Relaxed structures: ZnSnO3

A uniaxial stress strained ZnSnO3 along [1-100]. Positive strain is tensile. The atoms and the rest of the lattice relaxed, so that the only stress is the imposed one.

ZnSnO3 (R3c), +1.5% uniaxial strain along [1-100], relaxed in r2SCAN (our DFT code):
{"group": "Cc", "cell": {"a": 9.265, "b": 5.242, "c": 5.584, "beta": 123.57}, "sites": [["O", "4a", 0.1236, 0.0542, 0.6395], ["O", "4a", 0.2842, 0.3924, 0.1385], ["O", "4a", 0.4802, 0.0889, 0.6368], ["Sn", "4a", 0.0318, 0.2495, 0.8472], ["Zn", "4a", 0.252, 0.2483, 0.5034]]}

ZnSnO3 (R3c), +1.5% uniaxial strain along [1-100], relaxed in PBEsol (our DFT code):
{"group": "Cc", "cell": {"a": 9.279, "b": 5.25, "c": 5.583, "beta": 123.63}, "sites": [["O", "4a", 0.1257, 0.0533, 0.6412], ["O", "4a", 0.2836, 0.3942, 0.1403], ["O", "4a", 0.4805, 0.0918, 0.6387], ["Sn", "4a", 0.031, 0.2494, 0.8449], ["Zn", "4a", 0.251, 0.2484, 0.5003]]}

ZnSnO3 (R3c), +1.5% uniaxial strain along [1-100], relaxed in LDA (VASP):
{"group": "Cc", "cell": {"a": 9.217, "b": 5.215, "c": 5.542, "beta": 123.67}, "sites": [["O", "4a", 0.1272, 0.0532, 0.642], ["O", "4a", 0.2831, 0.3956, 0.1411], ["O", "4a", 0.4804, 0.0939, 0.6396], ["Sn", "4a", 0.0307, 0.2495, 0.8439], ["Zn", "4a", 0.2504, 0.2484, 0.4988]]}

ZnSnO3 (R3c), +3% uniaxial strain along [1-100], relaxed in r2SCAN (our DFT code):
{"group": "Cc", "cell": {"a": 9.402, "b": 5.213, "c": 5.594, "beta": 124.06}, "sites": [["O", "4a", 0.1238, 0.0543, 0.6408], ["O", "4a", 0.2841, 0.3924, 0.1381], ["O", "4a", 0.4795, 0.0886, 0.6348], ["Sn", "4a", 0.0311, 0.249, 0.8466], ["Zn", "4a", 0.2533, 0.2464, 0.5051]]}

ZnSnO3 (R3c), +3% uniaxial strain along [1-100], relaxed in PBEsol (our DFT code):
{"group": "Cc", "cell": {"a": 9.416, "b": 5.22, "c": 5.593, "beta": 124.13}, "sites": [["O", "4a", 0.126, 0.0536, 0.6425], ["O", "4a", 0.2835, 0.3942, 0.14], ["O", "4a", 0.4798, 0.0916, 0.6368], ["Sn", "4a", 0.0302, 0.2488, 0.8443], ["Zn", "4a", 0.2523, 0.2467, 0.5018]]}

ZnSnO3 (R3c), +3% uniaxial strain along [1-100], relaxed in LDA (VASP):
{"group": "Cc", "cell": {"a": 9.353, "b": 5.185, "c": 5.55, "beta": 124.18}, "sites": [["O", "4a", 0.1274, 0.0537, 0.6433], ["O", "4a", 0.2829, 0.3954, 0.1407], ["O", "4a", 0.4797, 0.0939, 0.6378], ["Sn", "4a", 0.0299, 0.2489, 0.8433], ["Zn", "4a", 0.2518, 0.2467, 0.5004]]}

ZnSnO3 (R3c), +4.5% uniaxial strain along [1-100], relaxed in r2SCAN (our DFT code):
{"group": "Cc", "cell": {"a": 9.538, "b": 5.183, "c": 5.606, "beta": 124.55}, "sites": [["O", "4a", 0.1242, 0.0541, 0.6425], ["O", "4a", 0.2841, 0.3928, 0.1377], ["O", "4a", 0.4787, 0.088, 0.6327], ["Sn", "4a", 0.0303, 0.2484, 0.8462], ["Zn", "4a", 0.2545, 0.2445, 0.5064]]}

ZnSnO3 (R3c), +4.5% uniaxial strain along [1-100], relaxed in PBEsol (our DFT code):
{"group": "Cc", "cell": {"a": 9.554, "b": 5.19, "c": 5.604, "beta": 124.61}, "sites": [["O", "4a", 0.1264, 0.0534, 0.6443], ["O", "4a", 0.2835, 0.3944, 0.1396], ["O", "4a", 0.479, 0.0912, 0.6349], ["Sn", "4a", 0.0295, 0.2482, 0.8438], ["Zn", "4a", 0.2534, 0.2449, 0.5029]]}

ZnSnO3 (R3c), +4.5% uniaxial strain along [1-100], relaxed in LDA (VASP):
{"group": "Cc", "cell": {"a": 9.489, "b": 5.156, "c": 5.561, "beta": 124.68}, "sites": [["O", "4a", 0.1278, 0.0537, 0.645], ["O", "4a", 0.2829, 0.3955, 0.14], ["O", "4a", 0.479, 0.0937, 0.6358], ["Sn", "4a", 0.0292, 0.2483, 0.8428], ["Zn", "4a", 0.2529, 0.2448, 0.5017]]}

ZnSnO3 (R3c), +4.5% uniaxial strain along [1-100], other dimensions held, relaxed in r2SCAN (our DFT code):
{"group": "Cc", "cell": {"a": 9.538, "b": 5.27, "c": 5.652, "beta": 124.23}, "sites": [["O", "4a", 0.123, 0.0532, 0.6407], ["O", "4a", 0.2843, 0.3925, 0.136], ["O", "4a", 0.4787, 0.0863, 0.6326], ["Sn", "4a", 0.0313, 0.249, 0.8476], ["Zn", "4a", 0.2546, 0.2456, 0.5085]]}

ZnSnO3 (R3c), +4.5% uniaxial strain along [1-100], other dimensions held, relaxed in PBEsol (our DFT code):
{"group": "Cc", "cell": {"a": 9.554, "b": 5.278, "c": 5.652, "beta": 124.29}, "sites": [["O", "4a", 0.1253, 0.0524, 0.6427], ["O", "4a", 0.2837, 0.3943, 0.1381], ["O", "4a", 0.4791, 0.0896, 0.635], ["Sn", "4a", 0.0305, 0.2489, 0.8454], ["Zn", "4a", 0.2532, 0.246, 0.5042]]}

ZnSnO3 (R3c), +4.5% uniaxial strain along [1-100], other dimensions held, relaxed in LDA (VASP):
{"group": "Cc", "cell": {"a": 9.489, "b": 5.243, "c": 5.611, "beta": 124.31}, "sites": [["O", "4a", 0.1266, 0.0527, 0.6433], ["O", "4a", 0.2832, 0.3954, 0.1383], ["O", "4a", 0.4789, 0.0917, 0.6356], ["Sn", "4a", 0.0304, 0.249, 0.8449], ["Zn", "4a", 0.2527, 0.2458, 0.5032]]}
